Relaxed structures: KLaHfSnO6

Biaxial strain was applied to KLaHfSnO6 in the (001) plane. Positive strain is tensile. The atoms and the rest of the lattice relaxed, so that the only stress is the imposed one.

KLaHfSnO6 (P4mm), unstable to distortion according to a learned potential, relaxed in PBEsol (VASP):
{"group": "P4mm", "cell": {"a": 4.064, "c": 8.164}, "sites": [["Hf", "1a", 0, 0, 0.2491], ["K", "1b", 0.5, 0.5, 0.5023], ["La", "1b", 0.5, 0.5, 0.9968], ["O", "1a", 0, 0, 0.4958], ["O", "1a", 0, 0, 0.9946], ["O", "2c", 0, 0.5, 0.2143], ["O", "2c", 0, 0.5, 0.7803], ["Sn", "1a", 0, 0, 0.7431]]}

KLaHfSnO6 (P4mm), +1.2% biaxial strain in the (001) plane, relaxed in PBEsol (VASP):
{"group": "P4mm", "cell": {"a": 4.113, "c": 8.11}, "sites": [["Hf", "1a", 0, 0, 0.2476], ["K", "1b", 0.5, 0.5, 0.5012], ["La", "1b", 0.5, 0.5, 0.9964], ["O", "1a", 0, 0, 0.4958], ["O", "1a", 0, 0, 0.9945], ["O", "2c", 0, 0.5, 0.2148], ["O", "2c", 0, 0.5, 0.7812], ["Sn", "1a", 0, 0, 0.7436]]}

KLaHfSnO6 (P4mm), +2.4% biaxial strain in the (001) plane, relaxed in PBEsol (VASP):
{"group": "P4mm", "cell": {"a": 4.162, "c": 8.062}, "sites": [["Hf", "1a", 0, 0, 0.2463], ["K", "1b", 0.5, 0.5, 0.5002], ["La", "1b", 0.5, 0.5, 0.996], ["O", "1a", 0, 0, 0.4958], ["O", "1a", 0, 0, 0.9943], ["O", "2c", 0, 0.5, 0.2152], ["O", "2c", 0, 0.5, 0.782], ["Sn", "1a", 0, 0, 0.7441]]}

KLaHfSnO6 (P4mm), +3.6% biaxial strain in the (001) plane, relaxed in PBEsol (VASP):
{"group": "P4mm", "cell": {"a": 4.21, "c": 8.019}, "sites": [["Hf", "1a", 0, 0, 0.2452], ["K", "1b", 0.5, 0.5, 0.4994], ["La", "1b", 0.5, 0.5, 0.9956], ["O", "1a", 0, 0, 0.4958], ["O", "1a", 0, 0, 0.9942], ["O", "2c", 0, 0.5, 0.2153], ["O", "2c", 0, 0.5, 0.7829], ["Sn", "1a", 0, 0, 0.7445]]}

KLaHfSnO6 (P4mm), +3.6% biaxial strain in the (001) plane, other dimensions held, relaxed in PBEsol (VASP):
{"group": "P4mm", "cell": {"a": 4.21, "c": 8.164}, "sites": [["Hf", "1a", 0, 0, 0.2449], ["K", "1b", 0.5, 0.5, 0.4991], ["La", "1b", 0.5, 0.5, 0.9957], ["O", "1a", 0, 0, 0.4953], ["O", "1a", 0, 0, 0.9945], ["O", "2c", 0, 0.5, 0.2145], ["O", "2c", 0, 0.5, 0.784], ["Sn", "1a", 0, 0, 0.7445]]}
